Relaxed structures: Cd2HgS3

Films of Cd2HgS3 with (100) faces were cut to different thicknesses. Each has the bulk's composition, and bare surfaces. Indices refer to the conventional cell of the ordered crystal (Cmc21). On the hexagonal axes of the simpler crystal in which Cd and Hg aren't told apart, (100) is of the type {11-20}. The in-plane lattice was held at the bulk's, and all atoms relaxed.

The (100) surface of Cd2HgS3 (Cmc21), 6.2 Å film, relaxed in HSE06 (VASP):
12
Lattice="6.8066 0 0 0 7.238 0 0 0 17.1678" pbc="T T F"
S 0.866 1.338 6.354
S 4.27 5.9 6.354
Cd 3.233 0.852 6.848
Cd 6.636 6.386 6.848
S 4.313 2.348 8.584
Hg 0.191 2.371 8.584
S 0.91 4.89 8.584
Hg 3.595 4.867 8.584
Cd 3.233 0.852 10.32
Cd 6.636 6.386 10.32
S 0.866 1.338 10.813
S 4.27 5.9 10.813

The (100) surface of Cd2HgS3 (Cmc21), 6.2 Å film, relaxed in PBEsol (VASP):
12
Lattice="6.7505 0 0 0 7.1702 0 0 0 17.1678" pbc="T T F"
S 0.866 1.34 6.348
S 4.241 5.831 6.348
Cd 3.201 0.82 6.895
Cd 6.576 6.35 6.895
Hg 0.182 2.318 8.584
S 4.282 2.339 8.584
S 0.907 4.831 8.584
Hg 3.558 4.852 8.584
Cd 3.201 0.82 10.273
Cd 6.576 6.35 10.273
S 0.866 1.34 10.82
S 4.241 5.831 10.82

The (100) surface of Cd2HgS3 (Cmc21), 6.2 Å film, relaxed in r2SCAN (VASP):
12
Lattice="6.8073 0 0 0 7.2345 0 0 0 17.1678" pbc="T T F"
S 0.866 1.348 6.333
S 4.269 5.886 6.333
Cd 3.224 0.834 6.864
Cd 6.628 6.4 6.864
S 4.314 2.339 8.584
Hg 0.21 2.352 8.584
S 0.911 4.896 8.584
Hg 3.614 4.883 8.584
Cd 3.224 0.834 10.303
Cd 6.628 6.4 10.303
S 0.866 1.348 10.835
S 4.269 5.886 10.835

The (100) surface of Cd2HgS3 (Cmc21), 12.4 Å film, relaxed in HSE06 (VASP):
24
Lattice="6.8066 0 0 0 7.238 0 0 0 23.3768" pbc="T T F"
S 0.849 1.286 6.295
S 4.253 5.952 6.295
Cd 3.189 0.851 6.926
Cd 6.592 6.387 6.926
Hg 0.069 2.415 8.4
Hg 3.473 4.823 8.4
S 4.274 2.385 8.587
S 0.871 4.853 8.587
S 0.879 1.213 10.593
S 4.283 6.025 10.593
Cd 3.441 1.202 10.719
Cd 0.038 6.036 10.719
Cd 0.038 2.417 12.657
Cd 3.441 4.821 12.657
S 4.283 2.406 12.784
S 0.879 4.832 12.784
S 0.871 1.234 14.79
S 4.274 6.004 14.79
Hg 3.473 1.204 14.976
Hg 0.069 6.034 14.976
Cd 6.592 2.768 16.45
Cd 3.189 4.47 16.45
S 4.253 2.333 17.082
S 0.849 4.905 17.082

The (100) surface of Cd2HgS3 (Cmc21), 12.4 Å film, relaxed in PBEsol (VASP):
24
Lattice="6.7505 0 0 0 7.1702 0 0 0 23.3768" pbc="T T F"
S 0.85 1.281 6.319
S 4.225 5.889 6.319
Cd 3.155 0.818 7.008
Cd 6.53 6.352 7.008
Hg 0.063 2.371 8.43
Hg 3.439 4.799 8.43
S 4.238 2.371 8.623
S 0.863 4.799 8.623
S 0.877 1.199 10.604
S 4.252 5.971 10.604
Cd 3.415 1.192 10.728
Cd 0.04 5.978 10.728
Cd 0.04 2.393 12.648
Cd 3.415 4.777 12.648
S 4.252 2.386 12.773
S 0.877 4.784 12.773
S 0.863 1.214 14.754
S 4.238 5.956 14.754
Hg 3.439 1.214 14.947
Hg 0.063 5.956 14.947
Cd 6.53 2.767 16.369
Cd 3.155 4.403 16.369
S 4.225 2.304 17.058
S 0.85 4.866 17.058

The (100) surface of Cd2HgS3 (Cmc21), 12.4 Å film, relaxed in r2SCAN (VASP):
24
Lattice="6.8073 0 0 0 7.2345 0 0 0 23.3768" pbc="T T F"
S 0.851 1.289 6.273
S 4.255 5.946 6.273
Cd 3.178 0.831 6.951
Cd 6.581 6.403 6.951
Hg 0.073 2.411 8.388
Hg 3.476 4.824 8.388
S 4.272 2.378 8.594
S 0.869 4.857 8.594
S 0.886 1.212 10.591
S 4.29 6.022 10.591
Cd 3.444 1.198 10.728
Cd 0.041 6.037 10.728
Cd 0.041 2.42 12.649
Cd 3.444 4.815 12.649
S 4.29 2.405 12.786
S 0.886 4.829 12.786
S 0.869 1.24 14.782
S 4.272 5.995 14.782
Hg 3.476 1.207 14.989
Hg 0.073 6.028 14.989
Cd 6.581 2.786 16.426
Cd 3.178 4.449 16.426
S 4.255 2.328 17.104
S 0.851 4.906 17.104

The (100) surface of Cd2HgS3 (Cmc21), 18.6 Å film, relaxed in HSE06 (VASP):
36
Lattice="6.8066 0 0 0 7.238 0 0 0 29.5858" pbc="T T F"
S 0.827 1.291 6.268
S 4.23 5.947 6.268
Cd 3.169 0.851 6.881
Cd 6.573 6.387 6.881
Hg 0.059 2.407 8.389
Hg 3.463 4.831 8.389
S 4.259 2.387 8.538
S 0.856 4.851 8.538
S 0.86 1.216 10.583
S 4.263 6.022 10.583
Cd 3.421 1.199 10.655
Cd 0.018 6.039 10.655
Cd 0.034 2.404 12.681
S 4.281 2.423 12.704
S 0.878 4.815 12.704
Cd 3.437 4.834 12.681
S 0.856 1.221 14.793
Hg 3.429 1.203 14.793
Hg 0.025 6.035 14.793
S 4.259 6.017 14.793
Cd 0.034 2.404 16.905
S 4.281 2.423 16.882
S 0.878 4.815 16.882
Cd 3.437 4.834 16.905
Cd 3.421 1.199 18.931
Cd 0.018 6.039 18.931
S 0.86 1.216 19.003
S 4.263 6.022 19.003
S 4.259 2.387 21.048
S 0.856 4.851 21.048
Hg 0.059 2.407 21.197
Hg 3.463 4.831 21.197
Cd 3.169 0.851 22.705
Cd 6.573 6.387 22.705
S 0.827 1.291 23.318
S 4.23 5.947 23.318

The (100) surface of Cd2HgS3 (Cmc21), 18.6 Å film, relaxed in PBEsol (VASP):
36
Lattice="6.7505 0 0 0 7.1702 0 0 0 29.5858" pbc="T T F"
S 0.828 1.289 6.319
S 4.203 5.881 6.319
Cd 3.134 0.816 6.988
Cd 6.51 6.355 6.988
Hg 0.054 2.363 8.447
Hg 3.429 4.807 8.447
S 4.223 2.371 8.598
S 0.848 4.799 8.598
S 0.859 1.203 10.624
S 4.234 5.968 10.624
Cd 3.396 1.189 10.691
Cd 0.021 5.981 10.691
Cd 0.033 2.383 12.698
S 4.25 2.403 12.72
S 0.875 4.767 12.72
Cd 3.408 4.787 12.698
S 0.844 1.215 14.793
Hg 3.396 1.192 14.793
Hg 0.021 5.978 14.793
S 4.219 5.956 14.793
Cd 0.033 2.383 16.888
S 4.25 2.403 16.866
S 0.875 4.767 16.866
Cd 3.408 4.787 16.888
Cd 3.396 1.189 18.895
Cd 0.021 5.981 18.895
S 0.859 1.203 18.962
S 4.234 5.968 18.962
S 4.223 2.371 20.987
S 0.848 4.799 20.987
Hg 0.054 2.363 21.139
Hg 3.429 4.807 21.139
Cd 3.134 0.816 22.597
Cd 6.51 6.355 22.597
S 0.828 1.289 23.267
S 4.203 5.881 23.267

The (100) surface of Cd2HgS3 (Cmc21), 18.6 Å film, relaxed in r2SCAN (VASP):
36
Lattice="6.8073 0 0 0 7.2345 0 0 0 29.5858" pbc="T T F"
S 0.829 1.297 6.242
S 4.232 5.938 6.242
Cd 3.157 0.829 6.901
Cd 6.561 6.405 6.901
Hg 0.065 2.398 8.377
Hg 3.469 4.836 8.377
S 4.257 2.379 8.537
S 0.854 4.855 8.537
S 0.865 1.215 10.581
S 4.269 6.019 10.581
Cd 3.425 1.197 10.655
Cd 0.021 6.038 10.655
Cd 0.035 2.405 12.675
S 4.286 2.423 12.699
S 0.883 4.812 12.699
Cd 3.439 4.829 12.675
S 0.848 1.229 14.793
Hg 3.424 1.201 14.793
Hg 0.021 6.034 14.793
S 4.252 6.005 14.793
Cd 0.035 2.405 16.911
S 4.286 2.423 16.887
S 0.883 4.812 16.887
Cd 3.439 4.829 16.911
Cd 3.425 1.197 18.931
Cd 0.021 6.038 18.931
S 0.865 1.215 19.005
S 4.269 6.019 19.005
S 4.257 2.379 21.049
S 0.854 4.855 21.049
Hg 0.065 2.398 21.209
Hg 3.469 4.836 21.209
Cd 3.157 0.829 22.685
Cd 6.561 6.405 22.685
S 0.829 1.297 23.344
S 4.232 5.938 23.344
